Relaxed structures: Mg7La

One point defect at a time was put into strained Mg7La: Mg vacancy (site 2 of 4); Mg vacancy (site 3 of 4); Mg interstitial. The perfect cell has 64 atoms. Its lattice was held, and the atoms relaxed.

Mg7La (P4/mmm), under +2% of biaxial strain in the (001) plane, relaxed in PBEsol:
{"group": "P4/mmm", "cell": {"a": 5.069, "c": 7.784}, "sites": [["La", "1a", 0, 0, 0], ["Mg", "1b", 0, 0, 0.5], ["Mg", "1c", 0.5, 0.5, 0], ["Mg", "1d", 0.5, 0.5, 0.5], ["Mg", "4i", 0, 0.5, 0.2672]]}

A neutral Mg vacancy (site 2 of 4) in Mg7La (P4/mmm), under +2% of biaxial strain in the (001) plane, 64-atom cell, relaxed in PBEsol:
{"group": "I4/mmm", "cell": {"a": 14.337, "c": 15.568}, "sites": [["La", "8i", 0, 0.2519, 0], ["La", "8j", 0, 0.251, 0.5], ["Mg", "2b", 0, 0, 0.5], ["Mg", "4c", 0, 0.5, 0], ["Mg", "4d", 0, 0.5, 0.25], ["Mg", "4e", 0, 0, 0.2524], ["Mg", "8f", 0.25, 0.25, 0.25], ["Mg", "8h", 0.2487, 0.2487, 0], ["Mg", "16m", 0.1237, 0.1237, 0.1336], ["Mg", "16m", 0.1257, 0.1257, 0.3671], ["Mg", "16n", 0, 0.2492, 0.2497], ["Mg", "32o", 0.1247, 0.3749, 0.3657]]}

A neutral Mg vacancy (site 3 of 4) in Mg7La (P4/mmm), under +2% of biaxial strain in the (001) plane, 64-atom cell, relaxed in PBEsol:
{"group": "I4/mmm", "cell": {"a": 14.337, "c": 15.568}, "sites": [["La", "16n", 0, 0.2472, 0.2457], ["Mg", "2b", 0, 0, 0.5], ["Mg", "4c", 0, 0.5, 0], ["Mg", "4d", 0, 0.5, 0.25], ["Mg", "4e", 0, 0, 0.2564], ["Mg", "8f", 0.25, 0.25, 0.25], ["Mg", "8h", 0.2449, 0.2449, 0], ["Mg", "8i", 0, 0.2586, 0], ["Mg", "8j", 0, 0.2481, 0.5], ["Mg", "16m", 0.1139, 0.1139, 0.1078], ["Mg", "16m", 0.1275, 0.1275, 0.3847], ["Mg", "32o", 0.1216, 0.3723, 0.3825]]}

A neutral Mg interstitial in Mg7La (P4/mmm), under +2% of biaxial strain in the (001) plane, 64-atom cell, relaxed in PBEsol:
65
Lattice="-10.138 0 7.7842 0 -10.138 7.7842 10.138 0 7.7842" pbc="T T T"
Mg 0.039 -0.016 3.84
Mg 2.542 -2.504 3.897
Mg 5.04 -0.014 3.942
Mg -2.529 -0.022 5.646
Mg -0.039 -2.502 5.689
Mg 5.095 -2.497 5.876
La 0.118 -9.949 7.784
Mg 2.54 -7.571 7.784
Mg -2.53 -7.53 7.784
La -5.037 -5.031 7.784
La -0.02 -5.032 7.784
Mg -7.544 -2.504 7.784
Mg -2.529 -2.504 7.784
Mg 2.489 -2.501 7.784
Mg 7.604 -1.246 7.784
Mg 5.095 -2.497 9.692
Mg 2.596 -10.125 9.875
Mg 5.07 -7.636 9.914
Mg -5.065 -7.502 9.923
Mg 0 -7.504 9.919
Mg -7.538 -5.023 9.878
Mg -2.528 -4.99 9.927
Mg 2.485 -5.023 9.873
Mg -5.019 -2.502 9.882
Mg -0.039 -2.502 9.88
Mg -2.529 -0.022 9.923
Mg -2.53 -9.865 10.061
Mg 7.613 -5.269 10.057
Mg 7.611 -2.501 11.514
Mg -10.095 -4.988 11.625
Mg 5.042 -4.986 11.62
Mg 5.04 -0.014 11.626
Mg -7.6 -7.572 11.682
Mg -2.532 -7.573 11.689
Mg 2.538 -7.572 11.67
Mg 7.606 -7.573 11.664
Mg -5.096 -4.986 11.733
Mg 0.043 -4.988 11.728
Mg 2.542 -2.504 11.671
Mg 0.039 -0.016 11.728
Mg -2.527 -2.501 11.838
Mg -2.525 -5.269 13.296
Mg -5.068 -7.636 13.438
Mg 0.011 -7.638 13.434
Mg 5.073 -7.502 13.43
Mg 7.61 -4.99 13.425
Mg 2.483 -10.118 13.476
Mg -7.653 -5.023 13.48
Mg 2.6 -5.023 13.474
Mg 5.119 -2.502 13.471
Mg -0.009 -2.502 13.658
La -5.038 -10.112 15.568
La -0.019 -10.111 15.568
La 4.959 -9.944 15.568
Mg -2.527 -7.612 15.568
Mg 2.541 -7.569 15.568
La -5.171 -5.189 15.568
La 0.122 -5.193 15.568
Mg -2.521 -3.742 15.568
Mg -0.009 -2.502 17.479
Mg 2.483 -10.118 17.661
Mg 0.011 -7.638 17.702
Mg -2.53 -9.865 21.076
Mg 0 -7.504 21.217
Mg 2.596 -10.125 21.261
